Monoclinic CsH2AsO4 from first principles

The starting structure is that of CsH2PO4 (P2_1/m), with P replaced by As.

Method
The geometry is from PBE (VASP, 520 eV cutoff) under symmetry constraints. Single-point runs followed with the hybrid HSE06@PBE (GPAW). Values from the machine-learned potential MACE-MPA-0 follow a separate relaxation.

Computing times, on virtual CPUs of a shared server
Method | k-points | One run
PBE (VASP) | 6×4×4 | not given
mBJ (VASP) | 6×4×4 | not given
HSE06@PBE (GPAW) | 3×2×2 | 2.6 min on 4 CPUs
MACE-MPA-0 | n/a | under 1 s on 1 CPU
One run is the wall time to compute the 16-atom cell from scratch, at fixed geometry with those k-points, plus any analysis of its bands, orbitals and charges, which differs between methods.

A machine-learned potential finds that this structure, once disturbed, distorts and gains at least 10 meV per atom.

Structure
The crystal is monoclinic (P21/m). Its primitive cell in POSCAR format:
CsH2AsO4
1.0
-5.1914 0 0.0052
0 -6.641 0
2.7565 0 7.7982
H O As Cs
4 8 2 2
Direct
0.8167 0.25 0.6436
0.1833 0.75 0.3564
0.5 0 0
0.5 0.5 0
0.609 0.25 0.6
0.391 0.75 0.4
0.1273 0.25 0.6639
0.8727 0.75 0.3361
0.5911 0.0359 0.8856
0.4089 0.5359 0.1144
0.4089 0.9641 0.1144
0.5911 0.4641 0.8856
0.4666 0.25 0.7659
0.5334 0.75 0.2341
0.9532 0.75 0.736
0.0468 0.25 0.264

Properties
Method | Band gap (eV) | Formation energy (eV/atom) | Volume per atom (Å³) | Harmonic-mean electron mass (m_e)
PBE | 3.79 | −1.369 | 16.81 | 0.556
HSE06@PBE | 5.69 | n/a | n/a | n/a
MACE-MPA-0 | n/a | −1.534 | 16.69 | n/a

In PBE the gap is indirect; the valence edge is mainly O p; the conduction edge is mainly O p, O s and As s. mBJ in the program VASP disagrees on the harmonic-mean electron mass, giving 0.843 m_e.

Stability
At 0 K, MACE-MPA-0 finds it unstable, with imaginary vibration at the zone centre (down to 498i cm⁻¹).